Relaxed structures: Sc4InBiN2

Films of Sc4InBiN2 with (11-20) faces were cut to different thicknesses. Each has the bulk's composition, and bare surfaces. The in-plane lattice was held at the bulk's, and all atoms relaxed.

Sc4InBiN2 (P-6m2), relaxed in PBEsol:
{"group": "P-6m2", "cell": {"a": 3.293, "c": 14.484}, "sites": [["Bi", "1d", "1/3", "2/3", 0.5], ["In", "1a", 0, 0, 0], ["N", "2i", "2/3", "1/3", 0.2523], ["Sc", "2g", 0, 0, 0.3304], ["Sc", "2h", "1/3", "2/3", 0.1704]]}

The (11-20) surface of Sc4InBiN2 (P-6m2), 4.9 Å film, relaxed in r2SCAN:
24
Lattice="14.5353 0 0 0 5.7666 0 0 0 16.2931" pbc="T T F"
Bi 7.268 1.409 5.961
Sc 4.762 3.08 6.431
Sc 9.773 3.08 6.431
Sc 2.57 0.726 6.582
Sc 11.966 0.726 6.582
In 0 2.583 6.575
N 3.795 4.844 6.735
N 10.74 4.844 6.735
Sc 5.071 0.071 8.147
Sc 9.465 0.071 8.147
N 3.784 1.908 8.147
N 10.752 1.908 8.147
Sc 2.499 3.804 8.147
Bi 7.268 3.769 8.147
Sc 12.036 3.804 8.147
In 0 5.517 8.147
N 3.795 4.844 9.558
N 10.74 4.844 9.558
Sc 2.57 0.726 9.712
Sc 11.966 0.726 9.712
In 0 2.583 9.718
Sc 4.762 3.08 9.862
Sc 9.773 3.08 9.862
Bi 7.268 1.409 10.332

The (11-20) surface of Sc4InBiN2 (P-6m2), 4.9 Å film, relaxed in PBEsol:
24
Lattice="14.4835 0 0 0 5.7037 0 0 0 16.2931" pbc="T T F"
Bi 7.242 1.353 6.007
Sc 4.748 3.033 6.463
Sc 9.735 3.033 6.463
Sc 2.555 0.728 6.606
Sc 11.928 0.728 6.606
In 0 2.586 6.593
N 3.777 4.793 6.732
N 10.707 4.793 6.732
Sc 5.034 0.07 8.147
Sc 9.449 0.07 8.147
N 3.753 1.889 8.147
N 10.73 1.889 8.147
Bi 7.242 3.718 8.147
Sc 2.5 3.775 8.147
Sc 11.983 3.775 8.147
In 0 5.462 8.147
N 3.777 4.793 9.561
N 10.707 4.793 9.561
Sc 2.555 0.728 9.688
Sc 11.928 0.728 9.688
In 0 2.586 9.7
Sc 4.748 3.033 9.83
Sc 9.735 3.033 9.83
Bi 7.242 1.353 10.286

The (11-20) surface of Sc4InBiN2 (P-6m2), 6.6 Å film, relaxed in r2SCAN:
32
Lattice="14.5353 0 0 0 5.7666 0 0 0 17.9397" pbc="T T F"
Bi 7.268 1.413 5.881
Sc 4.758 3.071 6.438
Sc 9.777 3.071 6.438
Sc 2.529 0.727 6.6
Sc 12.006 0.727 6.6
In 0 2.599 6.652
N 3.754 4.821 6.812
N 10.782 4.821 6.812
Bi 7.268 3.842 7.877
Sc 5.054 0.091 8.038
Sc 9.481 0.091 8.038
N 3.772 1.922 7.994
N 10.764 1.922 7.994
In 0 5.557 8.114
Sc 2.525 3.805 8.213
Sc 12.011 3.805 8.213
Sc 2.525 0.922 9.726
Sc 12.011 0.922 9.726
In 0 2.674 9.825
Sc 5.054 2.974 9.901
Sc 9.481 2.974 9.901
N 3.772 4.806 9.946
N 10.764 4.806 9.946
Bi 7.268 0.959 10.063
N 3.754 1.938 11.128
N 10.782 1.938 11.128
Sc 2.529 3.61 11.339
Sc 12.006 3.61 11.339
In 0 5.483 11.287
Sc 4.758 0.188 11.502
Sc 9.777 0.188 11.502
Bi 7.268 4.296 12.058

The (11-20) surface of Sc4InBiN2 (P-6m2), 6.6 Å film, relaxed in PBEsol:
32
Lattice="14.4835 0 0 0 5.7037 0 0 0 17.9397" pbc="T T F"
Bi 7.242 1.325 6.008
Sc 4.747 3.031 6.488
Sc 9.737 3.031 6.488
Sc 2.515 0.724 6.617
Sc 11.968 0.724 6.617
In 0 2.593 6.695
N 3.714 4.765 6.797
N 10.769 4.765 6.797
Bi 7.242 3.83 7.893
N 3.739 1.912 8.027
N 10.744 1.912 8.027
Sc 4.98 0.071 8.09
Sc 9.503 0.071 8.09
In 0 5.505 8.103
Sc 2.511 3.784 8.228
Sc 11.973 3.784 8.228
Sc 2.511 0.932 9.711
Sc 11.973 0.932 9.711
In 0 2.653 9.836
Sc 4.98 2.923 9.85
Sc 9.503 2.923 9.85
N 3.739 4.764 9.913
N 10.744 4.764 9.913
Bi 7.242 0.978 10.047
N 3.714 1.914 11.142
N 10.769 1.914 11.142
In 0 5.444 11.245
Sc 2.515 3.576 11.323
Sc 11.968 3.576 11.323
Sc 4.747 0.179 11.452
Sc 9.737 0.179 11.452
Bi 7.242 4.177 11.932

The (11-20) surface of Sc4InBiN2 (P-6m2), 8.2 Å film, relaxed in r2SCAN:
40
Lattice="14.5353 0 0 0 5.7666 0 0 0 19.5863" pbc="T T F"
Bi 7.268 1.499 5.713
Sc 4.717 3.071 6.397
Sc 9.819 3.071 6.397
Sc 2.505 0.724 6.621
Sc 12.031 0.724 6.621
In 0 2.66 6.686
N 3.706 4.821 6.76
N 10.83 4.821 6.76
Bi 7.268 3.867 7.742
N 3.761 1.906 8.043
N 10.774 1.906 8.043
Sc 4.978 0.038 8.094
Sc 9.557 0.038 8.094
Sc 2.533 3.801 8.225
Sc 12.002 3.801 8.225
In 0 5.585 8.2
Bi 7.268 0.928 9.793
Sc 2.568 0.961 9.793
Sc 11.967 0.961 9.793
In 0 2.741 9.793
Sc 4.954 2.909 9.793
Sc 9.582 2.909 9.793
N 3.833 4.825 9.793
N 10.702 4.825 9.793
Sc 2.533 3.801 11.362
Sc 12.002 3.801 11.362
In 0 5.585 11.387
Sc 4.978 0.038 11.492
Sc 9.557 0.038 11.492
N 3.761 1.906 11.543
N 10.774 1.906 11.543
Bi 7.268 3.867 11.844
N 3.706 4.821 12.826
N 10.83 4.821 12.826
In 0 2.66 12.9
Sc 2.505 0.724 12.966
Sc 12.031 0.724 12.966
Sc 4.717 3.071 13.19
Sc 9.819 3.071 13.19
Bi 7.268 1.499 13.874

The (11-20) surface of Sc4InBiN2 (P-6m2), 8.2 Å film, relaxed in PBEsol:
40
Lattice="14.4835 0 0 0 5.7037 0 0 0 19.5863" pbc="T T F"
Bi 7.242 1.37 5.882
Sc 4.708 3.025 6.468
Sc 9.776 3.025 6.468
Sc 2.497 0.725 6.654
Sc 11.986 0.725 6.654
In 0 2.651 6.729
N 3.683 4.766 6.77
N 10.801 4.766 6.77
Bi 7.242 3.86 7.79
Sc 4.93 0.039 8.137
Sc 9.553 0.039 8.137
N 3.722 1.892 8.071
N 10.762 1.892 8.071
Sc 2.519 3.77 8.236
Sc 11.964 3.77 8.236
In 0 5.531 8.214
Sc 2.544 0.944 9.793
Sc 11.939 0.944 9.793
Bi 7.242 0.963 9.793
In 0 2.725 9.793
Sc 4.907 2.879 9.793
Sc 9.576 2.879 9.793
N 3.781 4.77 9.793
N 10.702 4.77 9.793
Sc 4.93 0.039 11.449
Sc 9.553 0.039 11.449
Sc 2.519 3.77 11.35
Sc 11.964 3.77 11.35
In 0 5.531 11.373
N 3.722 1.892 11.515
N 10.762 1.892 11.515
Bi 7.242 3.86 11.796
N 3.683 4.766 12.817
N 10.801 4.766 12.817
Sc 2.497 0.725 12.932
Sc 11.986 0.725 12.932
In 0 2.651 12.857
Sc 4.708 3.025 13.118
Sc 9.776 3.025 13.118
Bi 7.242 1.37 13.704
